Relaxed structures: Cd4HgSe2Te3

Films of Cd4HgSe2Te3 with (010) faces were cut to different thicknesses. Each has the bulk's composition, and bare surfaces. Indices refer to the conventional cell of the ordered crystal (Cm). On the hexagonal axes of the simpler crystal in which Se and Te aren't told apart, (010) is of the type {11-20}. The in-plane lattice was held at the bulk's, and all atoms relaxed.

The (010) surface of Cd4HgSe2Te3 (R3m), 4.5 Å film, relaxed in HSE06:
20
Lattice="18.644 -0.0002 0 -1.0987 7.7622 0 0 0 15.2392" pbc="T T F"
Te 7.796 4.789 6.128
Te 12.227 0.282 6.171
Te 0.166 6.431 6.163
Se 4.546 1.754 6.436
Se 15.529 3.348 6.45
Cd 10.246 5.605 7.204
Cd 14.692 1.01 7.258
Hg 6.936 2.416 7.305
Cd 17.897 4.055 7.293
Cd 2.624 7.18 7.258
Cd 18.447 0.174 7.947
Hg 6.387 6.297 7.934
Cd 10.796 1.724 8.035
Cd 3.174 3.299 7.982
Cd 14.143 4.891 7.981
Se 3.997 5.635 8.804
Se 14.98 7.229 8.789
Te 8.345 0.907 9.111
Te 0.716 2.55 9.076
Te 11.678 4.163 9.068

The (010) surface of Cd4HgSe2Te3 (R3m), 4.5 Å film, relaxed in PBEsol:
20
Lattice="18.4628 0.0011 0 -1.0875 7.6828 0 0 0 15.2392" pbc="T T F"
Te 7.73 4.743 6.122
Te 12.115 0.279 6.169
Te 0.163 6.367 6.164
Se 4.5 1.724 6.421
Se 15.376 3.318 6.431
Cd 10.15 5.551 7.219
Cd 14.549 1.006 7.274
Hg 6.87 2.393 7.312
Cd 17.716 4.02 7.306
Cd 2.596 7.097 7.276
Cd 18.259 0.178 7.933
Hg 6.326 6.235 7.927
Cd 10.693 1.71 8.02
Cd 3.14 3.256 7.963
Cd 14.005 4.847 7.966
Se 3.956 5.565 8.818
Se 14.832 7.16 8.808
Te 8.274 0.902 9.117
Te 0.706 2.526 9.075
Te 11.571 4.121 9.07

The (010) surface of Cd4HgSe2Te3 (R3m), 4.5 Å film, relaxed in r2SCAN:
20
Lattice="18.6352 0.0003 0 -1.098 7.7566 0 0 0 15.2392" pbc="T T F"
Te 7.8 4.776 6.105
Te 12.219 0.286 6.166
Te 0.169 6.425 6.158
Se 4.549 1.743 6.431
Se 15.523 3.346 6.448
Cd 10.234 5.608 7.211
Cd 14.677 1.016 7.271
Hg 6.941 2.413 7.323
Cd 17.884 4.061 7.309
Cd 2.622 7.172 7.272
Cd 18.433 0.183 7.93
Hg 6.392 6.291 7.916
Cd 10.783 1.729 8.028
Cd 3.171 3.294 7.967
Cd 14.128 4.894 7.968
Se 4 5.621 8.808
Se 14.974 7.224 8.791
Te 8.349 0.898 9.134
Te 0.718 2.547 9.081
Te 11.67 4.164 9.074

The (010) surface of Cd4HgSe2Te3 (R3m), 6.7 Å film, relaxed in HSE06:
30
Lattice="18.644 -0.0002 0 -1.0987 7.7622 0 0 0 17.4784" pbc="T T F"
Te 12.158 0.432 6.224
Te 7.577 5.044 6.196
Te 0.016 6.625 6.235
Se 4.371 1.847 6.463
Se 15.381 3.455 6.464
Hg 6.844 2.484 6.92
Cd 17.858 4.071 6.896
Cd 10.218 5.633 6.851
Cd 14.766 0.983 6.997
Cd 2.637 7.139 7.015
Te 8.348 0.994 8.739
Cd 11.196 1.348 8.739
Te 0.678 2.579 8.739
Cd 3.511 2.958 8.739
Te 11.658 4.169 8.739
Cd 14.503 4.538 8.739
Se 3.964 5.652 8.739
Hg 6.747 5.927 8.739
Se 14.966 7.239 8.739
Cd -0.979 7.542 8.739
Cd 14.766 0.983 10.481
Cd 2.637 7.139 10.464
Hg 6.844 2.484 10.558
Cd 17.858 4.071 10.582
Cd 10.218 5.633 10.627
Se 4.371 1.847 11.015
Se 15.381 3.455 11.015
Te 0.016 6.625 11.244
Te 12.158 0.432 11.254
Te 7.577 5.044 11.282

The (010) surface of Cd4HgSe2Te3 (R3m), 6.7 Å film, relaxed in PBEsol:
30
Lattice="18.4628 0.0011 0 -1.0875 7.6828 0 0 0 17.4784" pbc="T T F"
Te 12.039 0.441 6.235
Te 7.501 5.005 6.199
Te 0.011 6.559 6.246
Se 4.316 1.827 6.467
Se 15.22 3.43 6.465
Cd 10.106 5.594 6.905
Hg 6.774 2.466 6.965
Cd 17.671 4.04 6.958
Cd 14.614 0.984 7.055
Cd 2.598 7.068 7.073
Te 8.292 0.975 8.739
Cd 11.111 1.323 8.739
Te 0.686 2.533 8.739
Cd 3.493 2.907 8.739
Te 11.557 4.119 8.739
Cd 14.374 4.48 8.739
Se 3.946 5.571 8.739
Hg 6.7 5.851 8.739
Se 14.838 7.149 8.739
Cd -0.952 7.442 8.739
Cd 14.614 0.984 10.423
Cd 2.598 7.068 10.406
Hg 6.774 2.466 10.514
Cd 17.671 4.04 10.52
Cd 10.106 5.594 10.573
Se 4.316 1.827 11.012
Se 15.22 3.43 11.013
Te 12.039 0.441 11.244
Te 0.011 6.559 11.232
Te 7.501 5.005 11.279

The (010) surface of Cd4HgSe2Te3 (R3m), 6.7 Å film, relaxed in r2SCAN:
30
Lattice="18.6352 0.0003 0 -1.098 7.7566 0 0 0 17.4784" pbc="T T F"
Te 12.154 0.439 6.217
Te 7.571 5.042 6.174
Te 0.015 6.619 6.228
Se 4.359 1.845 6.462
Se 15.369 3.456 6.462
Hg 6.834 2.484 6.944
Cd 17.839 4.077 6.925
Cd 10.201 5.644 6.871
Cd 14.754 0.991 7.025
Cd 2.626 7.138 7.044
Te 8.358 0.98 8.739
Cd 11.204 1.342 8.739
Te 0.684 2.568 8.739
Cd 3.518 2.959 8.739
Te 11.653 4.168 8.739
Cd 14.5 4.533 8.739
Se 3.977 5.641 8.739
Hg 6.788 5.882 8.739
Se 14.969 7.226 8.739
Cd -0.967 7.521 8.739
Cd 2.626 7.138 10.434
Cd 14.754 0.991 10.454
Hg 6.834 2.484 10.534
Cd 17.839 4.077 10.553
Cd 10.201 5.644 10.608
Se 4.359 1.845 11.017
Se 15.369 3.456 11.017
Te 12.154 0.439 11.261
Te 7.571 5.042 11.305
Te 0.015 6.619 11.25

The (010) surface of Cd4HgSe2Te3 (R3m), 9.0 Å film, relaxed in HSE06:
40
Lattice="18.644 -0.0002 0 -1.0987 7.7622 0 0 0 19.7177" pbc="T T F"
Te 12.172 0.398 6.12
Te 7.641 4.961 6.051
Te 0.028 6.599 6.131
Se 4.376 1.865 6.481
Se 15.411 3.438 6.476
Cd 10.2 5.658 6.945
Cd 17.856 4.115 7.031
Cd 14.689 1.017 7.136
Hg 6.837 2.51 7.061
Cd 2.549 7.205 7.148
Hg 6.557 6.137 8.314
Cd 11.055 1.433 8.471
Cd 17.547 7.644 8.481
Cd 3.47 3.045 8.645
Cd 14.453 4.612 8.619
Te 11.635 4.197 8.822
Se 3.919 5.715 8.811
Se 14.91 7.281 8.831
Te 8.27 1.05 8.904
Te 0.65 2.62 8.865
Te 7.72 4.932 10.813
Te 12.184 0.316 10.895
Se 4.468 1.834 10.907
Se 15.459 3.4 10.887
Te 0.101 6.501 10.853
Cd 15.002 0.731 11.099
Cd 2.921 6.926 11.073
Cd 18.097 3.763 11.236
Cd 10.506 5.314 11.246
Hg 7.106 2.256 11.404
Cd 3.098 3.324 12.569
Cd 14.139 4.898 12.582
Cd 18.406 0.234 12.687
Hg 6.288 6.391 12.656
Cd 10.749 1.777 12.773
Se 3.827 5.746 13.237
Se 14.862 7.319 13.242
Te 0.577 2.718 13.586
Te 11.622 4.279 13.597
Te 8.191 1.08 13.666

The (010) surface of Cd4HgSe2Te3 (R3m), 9.0 Å film, relaxed in PBEsol:
40
Lattice="18.4628 0.0011 0 -1.0875 7.6828 0 0 0 19.7177" pbc="T T F"
Te 12.053 0.401 6.143
Te 7.579 4.912 6.061
Te 0.027 6.529 6.152
Se 4.316 1.845 6.5
Se 15.254 3.41 6.493
Cd 10.09 5.616 7.01
Hg 6.757 2.497 7.114
Cd 17.668 4.09 7.11
Cd 14.53 1.022 7.205
Cd 2.506 7.136 7.22
Hg 6.514 6.067 8.328
Cd 10.955 1.414 8.481
Cd 17.383 7.557 8.486
Cd 14.319 4.56 8.635
Cd 3.443 3.005 8.664
Te 11.529 4.15 8.847
Se 3.894 5.644 8.833
Te 8.199 1.044 8.936
Te 0.651 2.581 8.893
Se 14.773 7.2 8.853
Te 7.656 4.885 10.781
Te 0.107 6.423 10.824
Te 12.073 0.309 10.87
Se 4.438 1.803 10.885
Se 15.317 3.358 10.865
Cd 14.863 0.719 11.083
Cd 2.899 6.847 11.054
Cd 17.927 3.715 11.232
Cd 10.412 5.256 11.237
Hg 7.057 2.225 11.39
Cd 3.05 3.294 12.497
Cd 13.986 4.863 12.512
Cd 18.212 0.248 12.608
Hg 6.213 6.339 12.604
Cd 10.634 1.775 12.708
Se 3.772 5.686 13.218
Se 14.711 7.252 13.225
Te 0.571 2.688 13.565
Te 11.51 4.243 13.574
Te 8.122 1.071 13.657

The (010) surface of Cd4HgSe2Te3 (R3m), 9.0 Å film, relaxed in r2SCAN:
40
Lattice="18.6352 0.0003 0 -1.098 7.7566 0 0 0 19.7177" pbc="T T F"
Te 7.658 4.922 6.01
Te 12.166 0.394 6.115
Te 0.02 6.594 6.123
Se 4.377 1.864 6.49
Se 15.406 3.435 6.479
Cd 10.185 5.66 6.974
Hg 6.84 2.504 7.123
Cd 17.84 4.126 7.072
Cd 14.666 1.027 7.172
Cd 2.521 7.213 7.182
Hg 6.542 6.18 8.201
Cd 11.046 1.419 8.465
Cd 17.541 7.634 8.477
Cd 14.45 4.607 8.621
Cd 3.486 3.048 8.653
Te 11.634 4.184 8.83
Se 3.926 5.713 8.808
Se 14.907 7.271 8.84
Te 0.662 2.613 8.877
Te 8.272 1.039 8.964
Te 7.723 4.918 10.754
Te 0.113 6.491 10.841
Te 12.183 0.305 10.888
Se 4.475 1.835 10.909
Se 15.456 3.393 10.878
Cd 14.999 0.728 11.096
Cd 2.937 6.926 11.065
Cd 18.09 3.756 11.24
Cd 10.497 5.297 11.253
Hg 7.091 2.302 11.516
Cd 3.07 3.335 12.535
Cd 14.117 4.905 12.546
Cd 18.389 0.248 12.646
Hg 6.291 6.382 12.595
Cd 10.734 1.782 12.744
Se 3.828 5.742 13.228
Se 14.857 7.313 13.239
Te 0.568 2.716 13.595
Te 11.617 4.272 13.603
Te 8.207 1.043 13.708
